Relaxed structures: Ge4S2SeTe

Films of Ge4S2SeTe with (010) faces were cut to different thicknesses. Each has the bulk's composition, and bare surfaces. Indices refer to the conventional cell of the ordered crystal (Cm). The in-plane lattice was held at the bulk's, and all atoms relaxed.

Ge4S2SeTe (Cm), relaxed in PBEsol (GPAW):
{"group": "Cm", "cell": {"a": 13.41, "b": 3.911, "c": 6.708, "beta": 98.56}, "sites": [["Ge", "2a", 0.0007, 0.5, 0.4785], ["Ge", "2a", 0.0026, 0, 0.0149], ["Ge", "2a", 0.2354, 0, 0.7598], ["Ge", "2a", 0.2506, 0.5, 0.2279], ["S", "2a", 0.1366, 0.5, 0.8869], ["S", "2a", 0.4015, 0, 0.138], ["Se", "2a", 0.1498, 0, 0.3811], ["Te", "2a", 0.3856, 0.5, 0.634]]}

The (010) surface of Ge4S2SeTe (Cm), 4.0 Å film, relaxed in PBEsol (GPAW):
16
Lattice="6.7064 -0.0012 0 -1.9918 13.2628 0 0 0 14.9757" pbc="T T F"
Te 1.179 8.209 6.221
Ge 5.694 6.499 6.434
Se 3.346 4.721 6.59
Ge 1.227 3.245 6.718
Ge 3.724 9.993 6.671
Ge 3.502 0.036 6.876
S 5.547 1.387 7.011
S -1.027 11.489 6.975
S -0.032 4.857 8.001
S 4.551 8.018 7.964
Ge 2.506 6.668 8.099
Ge 4.72 3.361 8.304
Ge 0.231 9.877 8.258
Se 2.35 11.353 8.386
Ge 4.698 13.131 8.542
Te 2.175 1.577 8.755

The (010) surface of Ge4S2SeTe (Cm), 5.9 Å film, relaxed in PBEsol (GPAW):
24
Lattice="6.7064 -0.0012 0 -1.9918 13.2628 0 0 0 16.9513" pbc="T T F"
Te 1.174 8.072 6.38
Ge 3.685 0.02 6.531
Se 3.329 4.659 6.606
S 5.496 1.278 6.715
Ge 1.255 3.544 6.666
Ge 3.824 10.03 6.685
S -1.07 11.33 6.744
Ge -0.946 6.69 6.776
Te 2.15 1.513 8.476
Ge 4.5 3.104 8.476
S 0.073 5.017 8.476
Ge 2.334 6.502 8.476
S 4.597 8.274 8.476
Ge 0.076 9.861 8.476
Se 2.362 11.461 8.476
Ge 4.587 13.021 8.476
S 5.496 1.278 10.236
Ge -0.946 6.69 10.175
S -1.07 11.33 10.208
Ge 1.255 3.544 10.285
Se 3.329 4.659 10.345
Ge 3.824 10.03 10.266
Ge 3.685 0.02 10.42
Te 1.174 8.072 10.571

The (010) surface of Ge4S2SeTe (Cm), 7.9 Å film, relaxed in PBEsol (GPAW):
32
Lattice="6.7064 -0.0012 0 -1.9918 13.2628 0 0 0 18.927" pbc="T T F"
Te 1.155 8.204 6.262
Se 3.424 4.672 6.513
Ge 1.644 13.229 6.646
Ge 1.228 3.432 6.661
Ge 5.707 6.534 6.719
Ge 3.713 9.956 6.729
S 5.567 1.355 6.771
S -1.094 11.498 6.766
Ge 2.461 6.627 8.12
Ge 4.689 3.24 8.232
S 4.522 8.1 8.238
Ge 0.134 9.959 8.198
S 0.043 4.875 8.262
Se 2.337 11.384 8.408
Ge 4.664 13.107 8.366
Te 2.209 1.512 8.458
Se 3.333 4.753 10.519
Te 1.213 8.144 10.469
Ge 5.659 6.475 10.561
S 5.518 1.468 10.689
Ge 1.13 3.328 10.729
Ge 3.693 9.871 10.695
S -0.953 11.506 10.665
Ge 1.465 13.259 10.807
Ge 4.709 3.325 12.198
S -0.098 4.866 12.161
S 4.571 7.986 12.156
Ge 4.711 13.165 12.208
Ge 2.64 6.597 12.281
Ge 0.232 10.063 12.266
Se 2.428 11.304 12.414
Te 2.151 1.572 12.665

The (010) surface of Ge4S2SeTe (Cm), 9.9 Å film, relaxed in PBEsol (GPAW):
40
Lattice="6.7064 -0.0012 0 -1.9918 13.2628 0 0 0 20.9026" pbc="T T F"
Te 1.189 8.127 6.342
Se 3.38 4.654 6.584
Ge 1.687 13.249 6.596
Ge 1.195 3.59 6.661
Ge 3.806 9.952 6.74
S 5.534 1.284 6.8
Ge -0.96 6.613 6.803
S -1.084 11.396 6.795
Ge 2.447 6.587 8.308
Te 2.134 1.576 8.396
Ge 4.573 3.18 8.416
S 0.037 5.005 8.448
S 4.6 8.17 8.421
Ge 0.102 9.903 8.358
Se 2.376 11.398 8.439
Ge 4.614 13.052 8.475
Ge 3.542 0.01 10.451
S 5.426 1.292 10.451
Ge 1.238 3.505 10.451
Se 3.367 4.682 10.451
Ge -0.927 6.61 10.451
Te 1.239 8.098 10.451
Ge 3.784 9.97 10.451
S -1.056 11.307 10.451
Ge 4.614 13.052 12.428
Te 2.134 1.576 12.506
Ge 4.573 3.18 12.487
S 0.037 5.005 12.455
S 4.6 8.17 12.481
Ge 0.102 9.903 12.545
Se 2.376 11.398 12.464
Ge 2.447 6.587 12.595
S 5.534 1.284 14.103
Ge -0.96 6.613 14.1
S -1.084 11.396 14.108
Ge 1.195 3.59 14.242
Ge 3.806 9.952 14.162
Se 3.38 4.654 14.318
Ge 1.687 13.249 14.307
Te 1.189 8.127 14.56
